Relaxed structures: Mg3ScNi4

Films of Mg3ScNi4 with (110) faces were cut to different thicknesses. Each has the bulk's composition, and bare surfaces. The in-plane lattice was held at the bulk's, and all atoms relaxed.

Mg3ScNi4 (P4/mmm), relaxed in r2SCAN+rVV10:
{"group": "P4/mmm", "cell": {"a": 3.089, "c": 11.807}, "sites": [["Mg", "1b", 0, 0, 0.5], ["Mg", "2g", 0, 0, 0.2549], ["Ni", "2h", 0.5, 0.5, 0.1275], ["Ni", "2h", 0.5, 0.5, 0.3767], ["Sc", "1a", 0, 0, 0]]}

The (110) surface of Mg3ScNi4 (P4/mmm), 4.4 Å film, relaxed in r2SCAN:
16
Lattice="11.856 0 0 0 4.3818 0 0 0 15.1817" pbc="T T F"
Mg 5.928 2.191 6.021
Sc 0 2.191 6.325
Mg 3.054 2.191 6.344
Mg 8.802 2.191 6.344
Ni 1.448 0 6.857
Ni 4.683 0 6.933
Ni 7.173 0 6.933
Ni 10.408 0 6.857
Ni 4.683 2.191 8.248
Ni 7.173 2.191 8.248
Ni 1.448 2.191 8.324
Ni 10.408 2.191 8.324
Mg 3.054 0 8.837
Mg 8.802 0 8.837
Sc 0 0 8.857
Mg 5.928 0 9.161

The (110) surface of Mg3ScNi4 (P4/mmm), 4.4 Å film, relaxed in PBEsol:
16
Lattice="11.8277 0 0 0 4.3634 0 0 0 15.1817" pbc="T T F"
Mg 5.914 2.182 6.01
Sc 0 2.182 6.333
Mg 3.041 2.182 6.333
Mg 8.787 2.182 6.333
Ni 1.44 0 6.866
Ni 4.673 0 6.941
Ni 7.155 0 6.941
Ni 10.388 0 6.866
Ni 4.673 2.182 8.241
Ni 7.155 2.182 8.241
Ni 1.44 2.182 8.316
Ni 10.388 2.182 8.316
Sc 0 0 8.848
Mg 3.041 0 8.849
Mg 8.787 0 8.849
Mg 5.914 0 9.171

The (110) surface of Mg3ScNi4 (P4/mmm), 4.4 Å film, relaxed in r2SCAN+rVV10:
16
Lattice="11.8136 0 0 0 4.3677 0 0 0 15.1817" pbc="T T F"
Mg 5.907 2.184 6.013
Sc 0 2.184 6.325
Mg 3.045 2.184 6.326
Mg 8.769 2.184 6.326
Ni 1.456 0 6.864
Ni 4.662 0 6.939
Ni 7.152 0 6.939
Ni 10.357 0 6.864
Ni 4.662 2.184 8.243
Ni 7.152 2.184 8.243
Ni 1.456 2.184 8.318
Ni 10.357 2.184 8.318
Sc 0 0 8.856
Mg 3.045 0 8.855
Mg 8.769 0 8.855
Mg 5.907 0 9.169

The (110) surface of Mg3ScNi4 (P4/mmm), 6.5 Å film, relaxed in r2SCAN:
24
Lattice="11.856 0 0 0 4.3818 0 0 0 17.3633" pbc="T T F"
Sc 0 2.191 6.374
Mg 3.026 2.191 6.438
Mg 5.928 2.191 6.435
Mg 8.83 2.191 6.438
Ni 1.495 0 6.65
Ni 10.361 0 6.65
Ni 4.456 0 6.687
Ni 7.401 0 6.687
Sc 0 0 8.682
Mg 2.996 0 8.682
Mg 5.928 0 8.682
Mg 8.86 0 8.682
Ni 1.447 2.191 8.682
Ni 4.46 2.191 8.682
Ni 7.396 2.191 8.682
Ni 10.409 2.191 8.682
Ni 1.495 0 10.714
Ni 4.456 0 10.677
Ni 7.401 0 10.677
Ni 10.361 0 10.714
Mg 3.026 2.191 10.925
Mg 5.928 2.191 10.928
Mg 8.83 2.191 10.925
Sc 0 2.191 10.99

The (110) surface of Mg3ScNi4 (P4/mmm), 6.5 Å film, relaxed in PBEsol:
24
Lattice="11.8277 0 0 0 4.3634 0 0 0 17.3633" pbc="T T F"
Sc 0 2.182 6.405
Mg 3.013 2.182 6.423
Mg 5.914 2.182 6.437
Mg 8.815 2.182 6.423
Ni 1.473 0 6.653
Ni 4.439 0 6.692
Ni 7.389 0 6.692
Ni 10.355 0 6.653
Sc 0 0 8.682
Mg 2.976 0 8.682
Mg 5.914 0 8.682
Mg 8.852 0 8.682
Ni 1.431 2.182 8.682
Ni 4.435 2.182 8.682
Ni 7.393 2.182 8.682
Ni 10.396 2.182 8.682
Ni 1.473 0 10.71
Ni 4.439 0 10.672
Ni 7.389 0 10.672
Ni 10.355 0 10.71
Mg 3.013 2.182 10.94
Mg 5.914 2.182 10.926
Mg 8.815 2.182 10.94
Sc 0 2.182 10.958

The (110) surface of Mg3ScNi4 (P4/mmm), 6.5 Å film, relaxed in r2SCAN+rVV10:
24
Lattice="11.8136 0 0 0 4.3677 0 0 0 17.3633" pbc="T T F"
Sc 0 2.184 6.373
Mg 3.015 2.184 6.429
Mg 5.907 2.184 6.433
Mg 8.798 2.184 6.429
Ni 1.494 0 6.656
Ni 4.437 0 6.691
Ni 7.376 0 6.691
Ni 10.32 0 6.656
Sc 0 0 8.682
Mg 2.986 0 8.682
Mg 5.907 0 8.682
Mg 8.828 0 8.682
Ni 1.447 2.184 8.682
Ni 4.441 2.184 8.682
Ni 7.373 2.184 8.682
Ni 10.367 2.184 8.682
Ni 1.494 0 10.707
Ni 4.437 0 10.672
Ni 7.376 0 10.672
Ni 10.32 0 10.707
Mg 3.015 2.184 10.934
Mg 5.907 2.184 10.93
Mg 8.798 2.184 10.934
Sc 0 2.184 10.99

The (110) surface of Mg3ScNi4 (P4/mmm), 8.7 Å film, relaxed in r2SCAN:
32
Lattice="11.856 0 0 0 4.3818 0 0 0 19.545" pbc="T T F"
Sc 0 2.191 6.311
Mg 3.029 2.191 6.274
Mg 5.928 2.191 6.345
Mg 8.827 2.191 6.274
Ni 1.587 0 6.72
Ni 10.269 0 6.72
Ni 4.393 0 6.796
Ni 7.463 0 6.796
Ni 1.473 2.191 8.455
Ni 4.442 2.191 8.476
Ni 7.414 2.191 8.476
Ni 10.383 2.191 8.455
Sc 0 0 8.694
Mg 2.995 0 8.843
Mg 5.928 0 8.816
Mg 8.861 0 8.843
Mg 2.995 2.191 10.702
Mg 5.928 2.191 10.729
Mg 8.861 2.191 10.702
Sc 0 2.191 10.851
Ni 1.473 0 11.09
Ni 4.442 0 11.069
Ni 7.414 0 11.069
Ni 10.383 0 11.09
Ni 4.393 2.191 12.749
Ni 7.463 2.191 12.749
Ni 1.587 2.191 12.825
Ni 10.269 2.191 12.825
Sc 0 0 13.234
Mg 5.928 0 13.2
Mg 3.029 0 13.271
Mg 8.827 0 13.271

The (110) surface of Mg3ScNi4 (P4/mmm), 8.7 Å film, relaxed in PBEsol:
32
Lattice="11.8277 0 0 0 4.3634 0 0 0 19.545" pbc="T T F"
Mg 3.013 2.182 6.246
Mg 8.815 2.182 6.246
Sc 0 2.182 6.336
Mg 5.914 2.182 6.324
Ni 1.572 0 6.742
Ni 10.255 0 6.742
Ni 4.371 0 6.814
Ni 7.457 0 6.814
Ni 1.462 2.182 8.437
Ni 4.425 2.182 8.439
Ni 7.403 2.182 8.439
Ni 10.366 2.182 8.437
Sc 0 0 8.71
Mg 5.914 0 8.831
Mg 2.983 0 8.861
Mg 8.845 0 8.861
Mg 2.983 2.182 10.684
Mg 5.914 2.182 10.714
Mg 8.845 2.182 10.684
Sc 0 2.182 10.835
Ni 1.462 0 11.108
Ni 4.425 0 11.106
Ni 7.403 0 11.106
Ni 10.366 0 11.108
Ni 4.371 2.182 12.731
Ni 7.457 2.182 12.731
Ni 1.572 2.182 12.803
Ni 10.255 2.182 12.803
Sc 0 0 13.209
Mg 5.914 0 13.221
Mg 3.013 0 13.299
Mg 8.815 0 13.299

The (110) surface of Mg3ScNi4 (P4/mmm), 8.7 Å film, relaxed in r2SCAN+rVV10:
32
Lattice="11.8136 0 0 0 4.3677 0 0 0 19.545" pbc="T T F"
Sc 0 2.184 6.313
Mg 3.019 2.184 6.264
Mg 5.907 2.184 6.339
Mg 8.795 2.184 6.264
Ni 1.584 0 6.73
Ni 10.229 0 6.73
Ni 4.377 0 6.806
Ni 7.437 0 6.806
Ni 1.473 2.184 8.455
Ni 4.424 2.184 8.472
Ni 7.389 2.184 8.472
Ni 10.341 2.184 8.455
Sc 0 0 8.699
Mg 5.907 0 8.822
Mg 2.985 0 8.85
Mg 8.828 0 8.85
Mg 2.985 2.184 10.695
Mg 5.907 2.184 10.722
Mg 8.828 2.184 10.695
Sc 0 2.184 10.846
Ni 1.473 0 11.09
Ni 4.424 0 11.073
Ni 7.389 0 11.073
Ni 10.341 0 11.09
Ni 4.377 2.184 12.739
Ni 7.437 2.184 12.739
Ni 1.584 2.184 12.815
Ni 10.229 2.184 12.815
Sc 0 0 13.232
Mg 5.907 0 13.206
Mg 3.019 0 13.281
Mg 8.795 0 13.281

The (110) surface of Mg3ScNi4 (P4/mmm), 10.9 Å film, relaxed in r2SCAN:
40
Lattice="11.856 0 0 0 4.3818 0 0 0 21.7266" pbc="T T F"
Sc 0 2.191 6.316
Mg 3.038 2.191 6.36
Mg 5.928 2.191 6.417
Mg 8.818 2.191 6.36
Ni 1.574 0 6.674
Ni 4.416 0 6.75
Ni 7.44 0 6.75
Ni 10.282 0 6.674
Sc 0 0 8.63
Ni 1.475 2.191 8.559
Ni 4.447 2.191 8.622
Ni 7.409 2.191 8.622
Ni 10.381 2.191 8.559
Mg 5.928 0 8.748
Mg 2.998 0 8.777
Mg 8.858 0 8.777
Ni 1.455 0 10.863
Ni 4.474 0 10.863
Ni 7.382 0 10.863
Ni 10.401 0 10.863
Sc 0 2.191 10.863
Mg 3.008 2.191 10.863
Mg 5.928 2.191 10.863
Mg 8.848 2.191 10.863
Mg 2.998 0 12.949
Mg 8.858 0 12.949
Mg 5.928 0 12.978
Sc 0 0 13.097
Ni 4.447 2.191 13.105
Ni 7.409 2.191 13.105
Ni 1.475 2.191 13.167
Ni 10.381 2.191 13.167
Ni 4.416 0 14.977
Ni 7.44 0 14.977
Ni 1.574 0 15.053
Ni 10.282 0 15.053
Mg 5.928 2.191 15.31
Sc 0 2.191 15.411
Mg 3.038 2.191 15.367
Mg 8.818 2.191 15.367

The (110) surface of Mg3ScNi4 (P4/mmm), 10.9 Å film, relaxed in PBEsol:
40
Lattice="11.8277 0 0 0 4.3634 0 0 0 21.7266" pbc="T T F"
Sc 0 2.182 6.354
Mg 3.023 2.182 6.354
Mg 5.914 2.182 6.417
Mg 8.805 2.182 6.354
Ni 1.554 0 6.694
Ni 10.273 0 6.694
Ni 4.394 0 6.764
Ni 7.434 0 6.764
Sc 0 0 8.649
Ni 1.457 2.182 8.559
Ni 4.429 2.182 8.614
Ni 7.398 2.182 8.614
Ni 10.371 2.182 8.559
Mg 2.982 0 8.79
Mg 5.914 0 8.754
Mg 8.846 0 8.79
Ni 1.432 0 10.863
Ni 4.464 0 10.863
Ni 7.363 0 10.863
Ni 10.396 0 10.863
Sc 0 2.182 10.863
Mg 2.996 2.182 10.863
Mg 5.914 2.182 10.863
Mg 8.831 2.182 10.863
Mg 2.982 0 12.936
Mg 8.846 0 12.936
Mg 5.914 0 12.973
Sc 0 0 13.078
Ni 4.429 2.182 13.113
Ni 7.398 2.182 13.113
Ni 1.457 2.182 13.168
Ni 10.371 2.182 13.168
Ni 1.554 0 15.032
Ni 4.394 0 14.962
Ni 7.434 0 14.962
Ni 10.273 0 15.032
Mg 5.914 2.182 15.309
Sc 0 2.182 15.373
Mg 3.023 2.182 15.373
Mg 8.805 2.182 15.373

The (110) surface of Mg3ScNi4 (P4/mmm), 10.9 Å film, relaxed in r2SCAN+rVV10:
40
Lattice="11.8136 0 0 0 4.3677 0 0 0 21.7266" pbc="T T F"
Sc 0 2.184 6.321
Mg 3.027 2.184 6.357
Mg 5.907 2.184 6.419
Mg 8.787 2.184 6.357
Ni 1.571 0 6.687
Ni 10.243 0 6.687
Ni 4.399 0 6.763
Ni 7.415 0 6.763
Sc 0 0 8.637
Ni 1.473 2.184 8.565
Ni 4.429 2.184 8.626
Ni 7.384 2.184 8.626
Ni 10.34 2.184 8.565
Mg 2.987 0 8.785
Mg 5.907 0 8.754
Mg 8.827 0 8.785
Ni 1.451 0 10.863
Ni 4.457 0 10.863
Ni 7.356 0 10.863
Ni 10.362 0 10.863
Sc 0 2.184 10.863
Mg 2.997 2.184 10.863
Mg 5.907 2.184 10.863
Mg 8.817 2.184 10.863
Mg 2.987 0 12.942
Mg 8.827 0 12.942
Mg 5.907 0 12.972
Sc 0 0 13.089
Ni 4.429 2.184 13.101
Ni 7.384 2.184 13.101
Ni 1.473 2.184 13.161
Ni 10.34 2.184 13.161
Ni 1.571 0 15.04
Ni 4.399 0 14.964
Ni 7.415 0 14.964
Ni 10.243 0 15.04
Mg 5.907 2.184 15.308
Sc 0 2.184 15.405
Mg 3.027 2.184 15.37
Mg 8.787 2.184 15.37
